Relaxed structures: TiSi2

Films of TiSi2 with (010) faces were cut to different thicknesses. Each has the bulk's composition, and bare surfaces. The in-plane lattice was held at the bulk's, and all atoms relaxed.

The (010) surface of TiSi2 (Fddd), 4.1 Å film, relaxed in PBEsol (VASP):
6
Lattice="4.8706 0.0003 0 -2.3281 4.154 0 0 0 16.4559" pbc="T T F"
Si 1.271 2.077 6.722
Ti 0 0 7.132
Si 2.435 0 8.198
Si -1.164 2.077 8.258
Ti 1.271 2.077 9.324
Si 0 0 9.734
